Relaxed structures: Sc8As3Te3Se

One point defect at a time was put into Sc8As3Te3Se: Se-on-As antisite; H interstitial. The perfect cell has 30 atoms. Its lattice was held, and the atoms relaxed.

A neutral Se-on-As antisite in Sc8As3Te3Se (R-3m), 30-atom cell, relaxed in r2SCAN:
{"group": "C2/m", "cell": {"a": 13.623, "b": 7.865, "c": 13.958, "beta": 108.99}, "sites": [["As", "2d", 0, 0.5, 0.5], ["As", "4e", 0.25, 0.25, 0], ["As", "4f", 0.25, 0.25, 0.5], ["Sc", "4i", 0.1313, 0.5, 0.3952], ["Sc", "4i", 0.1344, 0.5, 0.8891], ["Sc", "4i", 0.1345, 0, 0.3894], ["Sc", "4i", 0.1352, 0, 0.8947], ["Sc", "8j", 0.1219, 0.2563, 0.6102], ["Sc", "8j", 0.1242, 0.2475, 0.1109], ["Se", "2a", 0, 0, 0], ["Se", "2b", 0, 0.5, 0], ["Se", "2c", 0, 0, 0.5], ["Te", "4i", 0.2498, 0, 0.749], ["Te", "8j", 0.0002, 0.249, 0.2492]]}

A neutral Se-on-As antisite in Sc8As3Te3Se (R-3m), 30-atom cell, relaxed in PBEsol:
{"group": "C2/m", "cell": {"a": 13.452, "b": 7.767, "c": 13.809, "beta": 108.95}, "sites": [["As", "2a", 0, 0, 0], ["As", "4e", 0.25, 0.25, 0], ["As", "4f", 0.25, 0.25, 0.5], ["Sc", "4i", 0.1311, 0, 0.8945], ["Sc", "4i", 0.1329, 0, 0.389], ["Sc", "4i", 0.1331, 0.5, 0.8894], ["Sc", "4i", 0.1342, 0.5, 0.3941], ["Sc", "8j", 0.1213, 0.2456, 0.1104], ["Sc", "8j", 0.1228, 0.251, 0.6106], ["Se", "2b", 0, 0.5, 0], ["Se", "2c", 0, 0, 0.5], ["Se", "2d", 0, 0.5, 0.5], ["Te", "4i", 0.2499, 0.5, 0.2492], ["Te", "8j", 0.0002, 0.2509, 0.7494]]}

A neutral H interstitial in Sc8As3Te3Se (R-3m), 30-atom cell, relaxed in r2SCAN:
{"group": "R3m", "cell": {"a": 7.865, "c": 39.596}, "sites": [["As", "9b", 0.0008, 0.5004, 0.2424], ["As", "9b", 0.0024, 0.5012, 0.7415], ["H", "3a", 0, 0, 0.4622], ["Sc", "3a", 0, 0, 0.1109], ["Sc", "3a", 0, 0, 0.3727], ["Sc", "3a", 0, 0, 0.6107], ["Sc", "3a", 0, 0, 0.8742], ["Sc", "9b", 0.0037, 0.5019, 0.8738], ["Sc", "9b", 0.0158, 0.5079, 0.6134], ["Sc", "9b", 0.0354, 0.5177, 0.1142], ["Sc", "9b", 0.1668, 0.3335, 0.7062], ["Se", "3a", 0, 0, 0.2449], ["Se", "3a", 0, 0, 0.7445], ["Te", "9b", 0.0002, 0.5001, 0.4925], ["Te", "9b", 0.1676, 0.3353, 0.3258]]}

A neutral H interstitial in Sc8As3Te3Se (R-3m), 30-atom cell, relaxed in PBEsol:
{"group": "R3m", "cell": {"a": 7.767, "c": 39.182}, "sites": [["As", "9b", 0.0008, 0.5004, 0.2422], ["As", "9b", 0.0025, 0.5013, 0.7415], ["H", "3a", 0, 0, 0.4633], ["Sc", "3a", 0, 0, 0.1112], ["Sc", "3a", 0, 0, 0.3726], ["Sc", "3a", 0, 0, 0.6109], ["Sc", "3a", 0, 0, 0.8739], ["Sc", "9b", 0.003, 0.5015, 0.373], ["Sc", "9b", 0.0061, 0.5031, 0.8735], ["Sc", "9b", 0.0129, 0.5065, 0.6134], ["Sc", "9b", 0.0325, 0.5163, 0.1142], ["Se", "3a", 0, 0, 0.245], ["Se", "3a", 0, 0, 0.7452], ["Te", "9b", 0.0007, 0.5003, 0.4924], ["Te", "9b", 0.1677, 0.3353, 0.3258]]}
